Relaxed structures: Cd4Zn4Se7Te

One point defect at a time was put into Cd4Zn4Se7Te: Zn vacancy (site 4 of 4); Se vacancy (site 5 of 7); Se vacancy (site 6 of 7). The perfect cell has 48 atoms. Its lattice was held, and the atoms relaxed.

A neutral Se vacancy (site 5 of 7) in Cd4Zn4Se7Te (P3m1), 48-atom cell, spin-polarized, relaxed in r2SCAN:
{"group": "P31m", "cell": {"a": 7.253, "c": 27.848}, "sites": [["Cd", "1a", 0, 0, 0.2368], ["Cd", "1a", 0, 0, 0.558], ["Cd", "1a", 0, 0, 0.7573], ["Cd", "2b", "1/3", "2/3", 0.2418], ["Cd", "2b", "1/3", "2/3", 0.5018], ["Cd", "2b", "1/3", "2/3", 0.7554], ["Cd", "3c", 0, 0.6743, 0.3739], ["Se", "1a", 0, 0, 0.086], ["Se", "1a", 0, 0, 0.3317], ["Se", "1a", 0, 0, 0.8521], ["Se", "2b", "1/3", "2/3", 0.0854], ["Se", "2b", "1/3", "2/3", 0.3372], ["Se", "2b", "1/3", "2/3", 0.6014], ["Se", "2b", "1/3", "2/3", 0.8511], ["Se", "3c", 0, 0.6627, 0.2021], ["Se", "3c", 0, 0.6666, 0.9685], ["Se", "3c", 0, 0.67, 0.7176], ["Te", "3c", 0, 0.7135, 0.4753], ["Zn", "1a", 0, 0, 0.9972], ["Zn", "2b", "1/3", "2/3", 0.9969], ["Zn", "3c", 0, 0.6418, 0.6303], ["Zn", "3c", 0, 0.6654, 0.1138], ["Zn", "3c", 0, 0.6657, 0.88]]}

A neutral Se vacancy (site 5 of 7) in Cd4Zn4Se7Te (P3m1), 48-atom cell, spin-polarized, relaxed in PBEsol:
{"group": "P31m", "cell": {"a": 7.196, "c": 27.657}, "sites": [["Cd", "1a", 0, 0, 0.2369], ["Cd", "1a", 0, 0, 0.563], ["Cd", "1a", 0, 0, 0.757], ["Cd", "2b", "1/3", "2/3", 0.2423], ["Cd", "2b", "1/3", "2/3", 0.5012], ["Cd", "2b", "1/3", "2/3", 0.755], ["Cd", "3c", 0, 0.6748, 0.3741], ["Se", "1a", 0, 0, 0.0863], ["Se", "1a", 0, 0, 0.332], ["Se", "1a", 0, 0, 0.8517], ["Se", "2b", "1/3", "2/3", 0.0857], ["Se", "2b", "1/3", "2/3", 0.338], ["Se", "2b", "1/3", "2/3", 0.6], ["Se", "2b", "1/3", "2/3", 0.8506], ["Se", "3c", 0, 0.6624, 0.2027], ["Se", "3c", 0, 0.6666, 0.9684], ["Se", "3c", 0, 0.6699, 0.7171], ["Te", "3c", 0, 0.7206, 0.4758], ["Zn", "1a", 0, 0, 0.997], ["Zn", "2b", "1/3", "2/3", 0.9967], ["Zn", "3c", 0, 0.6441, 0.6295], ["Zn", "3c", 0, 0.6653, 0.1138], ["Zn", "3c", 0, 0.6656, 0.8794]]}

A neutral Se vacancy (site 6 of 7) in Cd4Zn4Se7Te (P3m1), 48-atom cell, relaxed in r2SCAN:
47
Lattice="0 -7.253 0 6.2813 3.6265 0 0 0 27.8479" pbc="T T T"
Zn 2.033 0.559 0.043
Zn 5.682 1.49 0.044
Se 3.976 -2.533 2.107
Se 1.922 1.107 2.372
Se 6.101 1.121 2.373
Zn 2.006 -3.67 3.046
Zn 6.025 -3.684 3.058
Zn 4.003 -0.183 3.058
Se 1.948 -3.703 5.493
Se 6.104 -3.69 5.507
Se 4.037 -0.111 5.508
Cd 1.945 -6.128 6.516
Cd 6.128 1.132 6.516
Cd 4.023 -2.506 6.588
Se 2.026 -6.073 9.162
Se 4.114 -2.455 9.212
Se 6.218 1.173 9.162
Cd 2.014 -3.667 10.244
Cd 4.121 -0.02 10.221
Cd 6.226 3.587 10.221
Te 0.062 -7.215 13.028
Te 2.161 -3.588 13.048
Te 4.252 0.033 13.027
Cd 0.064 -2.374 14.363
Cd 4.266 -2.373 14.379
Cd 2.164 1.24 14.363
Se 0.123 -2.344 16.995
Se 4.323 -2.342 17.017
Se 2.22 1.275 16.995
Zn 2.218 -3.557 17.733
Zn 0.143 0.066 17.776
Zn 4.318 0.088 17.776
Se 2.248 -3.538 20.176
Se 0.199 0.067 20.23
Se 4.345 0.137 20.229
Cd 4.355 -2.322 21.147
Cd 2.249 -5.908 21.305
Cd 0.195 -2.352 21.304
Se 4.446 -2.266 23.783
Se 2.3 -5.821 23.961
Se 0.295 -2.348 23.961
Zn 0.222 0.091 24.478
Zn 4.376 0.15 24.478
Zn 2.51 -3.383 25.115
Se 6.182 -3.618 26.956
Se 4.141 -0.084 26.956
Zn 3.614 -2.745 27.279
